Relaxed structures: CsCu4As3

In CsCu4As3, one As atom in 12 (8-fold site) was replaced by Si, Se or Sn. All runs used one cell of 32 atoms, in which the atoms and the lattice relaxed.

CsCu4As3 (P4/mmm), relaxed in PBE (GPAW):
{"group": "P4/mmm", "cell": {"a": 4.119, "c": 10.132}, "sites": [["As", "1a", 0, 0, 0], ["As", "2h", 0.5, 0.5, 0.2665], ["Cs", "1b", 0, 0, 0.5], ["Cu", "4i", 0, 0.5, 0.1431]]}

Si substituting for As (8-fold site) in CsCu4As3 (P4/mmm), 1 in 12, relaxed in PBE (GPAW):
{"group": "I4/mmm", "cell": {"a": 8.225, "c": 20.187}, "sites": [["As", "2b", 0, 0, 0.5], ["As", "4c", 0, 0.5, 0], ["As", "16m", 0.2487, 0.2487, 0.1325], ["Cs", "4d", 0, 0.5, 0.25], ["Cs", "4e", 0, 0, 0.2505], ["Cu", "16n", 0, 0.2409, 0.0691], ["Cu", "16n", 0, 0.2496, 0.4286], ["Si", "2a", 0, 0, 0]]}

Se substituting for As (8-fold site) in CsCu4As3 (P4/mmm), 1 in 12, relaxed in PBE (GPAW):
{"group": "I4/mmm", "cell": {"a": 8.235, "c": 20.408}, "sites": [["As", "2b", 0, 0, 0.5], ["As", "4c", 0, 0.5, 0], ["As", "16m", 0.249, 0.249, 0.3662], ["Cs", "4d", 0, 0.5, 0.25], ["Cs", "4e", 0, 0, 0.2504], ["Cu", "16n", 0, 0.2505, 0.4288], ["Cu", "16n", 0, 0.2577, 0.0737], ["Se", "2a", 0, 0, 0]]}

Sn substituting for As (8-fold site) in CsCu4As3 (P4/mmm), 1 in 12, relaxed in PBE (GPAW):
{"group": "I4/mmm", "cell": {"a": 8.343, "c": 20.168}, "sites": [["As", "2b", 0, 0, 0.5], ["As", "4c", 0, 0.5, 0], ["As", "16m", 0.249, 0.249, 0.367], ["Cs", "4d", 0, 0.5, 0.25], ["Cs", "4e", 0, 0, 0.2494], ["Cu", "16n", 0, 0.249, 0.4287], ["Cu", "16n", 0, 0.2693, 0.0771], ["Sn", "2a", 0, 0, 0]]}
